Tetragonal Cs3Rb2Br2I3 from first principles

The starting structure is that of CsI (Fm-3m), with 2/5 of the I replaced by Br and 2/5 of the Cs replaced by Rb in one ordered arrangement.

How was it computed?
PBEsol: plane-wave DFT (VASP), gave the structure
HSE06+D3(BJ): hybrid DFT (VASP), at the PBEsol geometry
PET-OMAD-S: machine-learned potential, relaxed for itself

Computing times, on virtual CPUs of a shared server
Method | k-points | One run
PBEsol (VASP) | 5×5×5 | 5.3 min on 1 CPU
r2SCAN+rVV10 (VASP) | 5×5×5 | 17 min on 4 CPUs
HSE06+D3(BJ) (VASP) | 3×3×3 | 8.1 min on 8 CPUs
PET-OMAD-S | n/a | under 1 s on 1 CPU
One run is the wall time to compute the 10-atom cell from scratch, at fixed geometry with those k-points, plus any analysis of its bands, orbitals and charges, which differs between methods.

Spin-orbit coupling is left out of the properties listed below, though the crystal holds I. The formation energy's elemental references include the Br2 molecule and the I2 molecule.

What does the calculation predict?
Property | Method and value
Band gap (eV) | PBEsol gives 3.67, HSE06+D3(BJ) gives 4.81
Formation energy (eV/atom) | PBEsol gives −1.749, PET-OMAD-S gives −1.724
Volume per atom (Å³) | PBEsol gives 49.52, PET-OMAD-S gives 49.30
Bulk modulus (GPa) | PBEsol gives 11, PET-OMAD-S gives 10
Harmonic-mean electron mass (m_e) | PBEsol gives 0.354
Harmonic-mean hole mass (m_e) | PBEsol gives 1.08

In PBEsol the gap is direct; the valence edge is mainly I p.

What is known of its stability?
At 0 K, PBEsol finds no imaginary vibration at the zone centre.

Where are the atoms?
The crystal is tetragonal (I4/mmm). Its primitive cell in POSCAR format:
Cs3Rb2Br2I3
1.0
0 0 -5.1931
0 -5.1931 0
-18.3605 2.5966 -2.5966
Br Rb I Cs
2 2 3 3
Direct
0.3012 0.6988 0.3976
0.6988 0.3012 0.6024
0.3967 0.6033 0.2066
0.6033 0.3967 0.7934
0.8979 0.1021 0.2043
0.1021 0.8979 0.7957
0.5 0.5 0
0 0 0
0.7967 0.2033 0.4067
0.2033 0.7967 0.5933